Computed properties of SrFeAl2 (Cmcm)

SrFeAl2 was built from SrNiAl2 (Cmcm) by replacing Ni by Fe.

Method
Our DFT code relaxed the cell in r2SCAN, with our DFT code's soft PAW datasets, plane waves to 500 eV, Gaussian smearing of 0.1 eV. A copy was also relaxed with the hybrid HSE06 (our DFT code) and PBEsol (our DFT code).

Computing times, on virtual CPUs of a shared AMD EPYC server
Method | k-points | One run
r2SCAN (our DFT code) | 9×9×5 | 2.4 min on 1 CPU
r2SCAN (VASP) | 9×9×5 | not given
PBEsol (our DFT code) | 9×9×5 | 75 s on 1 CPU
r2SCAN (our DFT code, second run) | 9×9×5 | 1.7 min on 1 CPU
SCAN+rVV10 (VASP) | 9×9×5 | not given
HSE06 (our DFT code) | 7×7×4 | 76 s on 8 CPUs
PBEsol+DMFT (w2dynamics) | 10×10×6 | not given
One run is the wall time to compute the 8-atom cell from scratch, at fixed geometry with those k-points, plus any analysis of its bands, orbitals and charges, which differs between methods. DMFT's k-points and times are for primitive cells, which can have fewer atoms, and one run covers its bands and all the iterations of its loop.

r2SCAN tends to overstate a metal's moments. HSE06 tends to make a metal's bands too wide and its moments too large, so a GGA is often nearer to measurement. The density of states is a broadened average over interpolated bands, and can be 20% or more from the value at the Fermi level itself. Bulk SrFeAl2 was computed with parallel spins. At its relaxed geometry under PBEsol, the lower of two antiparallel starts ends about 15 meV per magnetic atom lower, so the moment, gap and stability given are not the ground state's. That test may not hold for r2SCAN, which finds much larger moments.

Structure
The crystal is orthorhombic (Cmcm). Its primitive cell in POSCAR format:
SrFeAl2
1.0
2.0664 -5.7836 0
2.0664 5.7836 0
0 0 7.3491
Al Fe Sr
4 2 2
Direct
0.6783 0.3217 0.0648
0.3217 0.6783 0.9352
0.3217 0.6783 0.5648
0.6783 0.3217 0.4352
0.2225 0.7775 0.25
0.7775 0.2225 0.75
0.9504 0.0496 0.25
0.0496 0.9504 0.75

Properties
Formation energy (eV/atom): r2SCAN gives −0.089, PBEsol gives −0.088
Spin moment per atom (μB): r2SCAN gives 0.56, HSE06 gives 0.71, PBEsol gives 0.33
Volume per atom (Å³): r2SCAN gives 21.96, PBEsol gives 20.49
Bulk modulus (GPa): PBEsol gives 51
Density of states at E_F (states/eV per atom): r2SCAN gives 0.54, HSE06 gives 0.41, PBEsol gives 1.06
Shear modulus (GPa): PBEsol gives 31

It has no band gap in r2SCAN. It has none in HSE06 either. Dynamical mean-field theory (PBEsol+DMFT in w2dynamics; U = 6.6 eV and J = 0.82 eV on Fe d) describes the paramagnet at 600 K. Such results depend on U and J. The paramagnet is a metal whose quasiparticles are damped, so its mass enhancement is rough. It has a mass enhancement of 2.5 and unscreened d moments of up to 1.4 μB.

Stability
At 0 K, PBEsol finds no imaginary vibration at the zone centre.